Relaxed structures: CdIn13As8Sb6

A second Cd atom was put on In sites at different distances from the first, in Cd-doped In7As4Sb3. All runs used one cell of 28 atoms, in which the atoms and the lattice relaxed.

CdIn13As8Sb6 (P1), relaxed in r2SCAN:
28
Lattice="7.0237 -3.1408 -0.0099 5.6097 3.1511 9.8179 -7.0433 -9.4661 0.0219" pbc="T T T"
Sb -0.014 -11.688 0.022
In 4.835 -3.86 0.707
In -2.2 -6.995 0.777
As 2.786 -8.551 1.346
As 2.807 -2.251 1.337
In 0.718 -9.977 2.137
In 0.68 -3.685 2.078
As -1.429 -8.567 2.803
As 5.587 -5.39 2.762
In 3.577 -7.024 3.339
In 3.579 -0.706 3.359
Sb 1.415 -5.412 4.194
Sb 8.422 -2.274 4.215
In -0.711 -7.118 4.921
In 6.294 -3.988 4.917
Sb 4.177 -8.563 5.621
Sb 4.182 -2.255 5.638
In 1.995 -3.847 6.478
In 9.076 -0.706 6.469
As 6.993 -5.395 7.036
As 7.039 0.903 7.027
In 4.895 -6.819 7.717
In 4.901 -0.498 7.749
As 2.78 -5.395 8.495
As 9.803 -2.25 8.474
In 0.758 -7.02 9.087
Cd 7.81 -3.882 9.061
Sb 5.615 -2.276 9.804

CdIn13As8Sb6 (P1), relaxed in PBE:
28
Lattice="7.1166 -3.1879 -0.0171 5.6724 3.1947 9.9236 -7.1343 -9.6033 0.0312" pbc="T T T"
Sb -0.012 -11.864 0.023
In 4.896 -3.914 0.709
In -2.229 -7.096 0.787
As 2.821 -8.677 1.358
As 2.843 -2.287 1.353
In 0.685 -3.736 2.098
In 0.728 -10.123 2.16
As -1.448 -8.695 2.836
As 5.659 -5.472 2.789
In 3.622 -7.124 3.378
In 3.626 -0.716 3.398
Sb 1.429 -5.494 4.236
Sb 8.53 -2.312 4.252
In -0.723 -7.22 4.977
In 6.373 -4.043 4.97
Sb 4.23 -8.694 5.683
Sb 4.231 -2.293 5.703
In 2.014 -3.903 6.546
In 9.189 -0.714 6.532
As 7.08 -5.477 7.115
As 7.123 0.912 7.1
In 4.953 -6.919 7.802
In 4.958 -0.502 7.835
As 2.809 -5.478 8.585
As 9.916 -2.293 8.559
In 0.761 -7.122 9.194
Cd 7.901 -3.938 9.161
Sb 5.679 -2.317 9.908

CdIn6As4Sb3 (P1), close pair, relaxed in r2SCAN:
28
Lattice="7.0238 -3.1463 -0.0131 5.5974 3.1388 9.8264 -7.0206 -9.4318 0.0188" pbc="T T T"
In 4.842 -3.867 0.711
In -2.188 -6.994 0.759
As 2.806 -8.541 1.317
As 2.808 -2.266 1.359
In 0.738 -9.954 2.122
In 0.68 -3.7 2.094
As -1.402 -8.532 2.802
As 5.593 -5.393 2.772
In 3.557 -7.013 3.321
In 3.598 -0.712 3.37
Sb 1.451 -5.375 4.226
Sb 8.417 -2.284 4.211
In -0.67 -7.083 4.917
In 6.264 -3.978 4.929
Sb 4.203 -8.537 5.618
Sb 4.141 -2.261 5.64
Cd 1.977 -3.843 6.521
In 9.075 -0.719 6.469
As 6.989 -5.38 7.018
As 0.02 -8.53 7.054
In 4.898 -6.779 7.725
In 4.892 -0.508 7.724
As 2.785 -5.388 8.501
As 9.801 -2.26 8.477
Cd 7.779 -3.886 9.04
In 0.798 -7.01 9.109
Sb 5.615 -8.533 9.83
Sb 5.608 -2.268 9.801

CdIn6As4Sb3 (P1), close pair, relaxed in PBE:
28
Lattice="7.1151 -3.1923 -0.0202 5.6611 3.1862 9.9296 -7.1133 -9.5729 0.0258" pbc="T T T"
In 4.904 -3.922 0.713
In -2.223 -7.099 0.767
As 2.839 -8.664 1.327
As 2.845 -2.299 1.377
In 0.747 -10.101 2.144
In 0.684 -3.746 2.109
As -1.423 -8.663 2.832
As 5.662 -5.473 2.799
In 3.601 -7.116 3.358
In 3.647 -0.721 3.415
Sb 8.524 -2.319 4.247
Sb 1.465 -5.456 4.263
In -0.683 -7.187 4.971
In 6.344 -4.034 4.979
Sb 4.255 -8.666 5.68
Sb 4.187 -2.306 5.708
In 9.189 -0.724 6.53
Cd 1.991 -3.897 6.583
As 0.012 -8.659 7.132
As 7.079 -5.462 7.094
In 4.955 -6.876 7.808
In 4.947 -0.509 7.808
As 2.809 -5.467 8.579
As 9.913 -2.298 8.561
Cd 7.867 -3.938 9.132
In 0.8 -7.114 9.212
Sb 5.678 -8.663 9.933
Sb 5.671 -2.31 9.904

CdIn6As4Sb3 (P1), far pair, relaxed in r2SCAN:
28
Lattice="7.0179 -3.1381 -0.0105 5.6042 3.1487 9.8319 -7.0299 -9.4412 0.0125" pbc="T T T"
In -2.193 -6.977 0.739
In 4.831 -3.826 0.727
As 2.792 -8.53 1.341
As 2.798 -2.24 1.34
In 0.704 -9.961 2.1
In 0.71 -3.671 2.099
As -1.431 -8.539 2.779
As 5.593 -5.387 2.768
In 3.575 -7.013 3.347
In 3.581 -0.723 3.346
Sb 1.404 -5.418 4.215
Sb 8.428 -2.266 4.204
In -0.724 -7.132 4.926
In 6.3 -3.981 4.914
Sb 4.18 -8.539 5.642
Sb 4.186 -2.249 5.641
In 2.012 -3.849 6.489
In 9.036 -0.697 6.478
As 7.007 -5.38 7.038
As 7.013 0.909 7.037
In 4.895 -0.49 7.75
In 4.889 -6.779 7.751
As 2.772 -5.374 8.503
As 9.796 -2.222 8.492
Cd 0.778 -7.019 9.08
Cd 7.801 -3.868 9.068
Sb 5.618 -8.533 9.825
Sb 5.624 -2.244 9.824

CdIn6As4Sb3 (P1), far pair, relaxed in PBE:
28
Lattice="7.0914 -3.1829 -0.012 5.662 3.1957 9.963 -7.1058 -9.581 0.0142" pbc="T T T"
In -2.217 -7.081 0.747
In 4.882 -3.882 0.734
As 2.817 -8.648 1.354
As 2.824 -2.266 1.353
In 0.71 -10.112 2.126
In 0.717 -3.73 2.125
As -1.452 -8.663 2.818
As 5.646 -5.464 2.805
In 3.607 -7.12 3.394
In 3.614 -0.739 3.393
Sb 1.416 -5.492 4.274
Sb 8.515 -2.293 4.261
In -0.732 -7.242 4.992
In 6.366 -4.043 4.979
Sb 4.226 -8.661 5.716
Sb 4.233 -2.279 5.715
In 2.035 -3.906 6.578
In 9.133 -0.707 6.565
As 7.083 -5.453 7.135
As 7.09 0.928 7.134
In 4.94 -6.878 7.854
In 4.947 -0.496 7.853
As 2.794 -5.455 8.618
As 9.893 -2.256 8.605
Cd 0.781 -7.122 9.202
Cd 7.88 -3.923 9.189
Sb 5.675 -8.657 9.955
Sb 5.682 -2.275 9.954
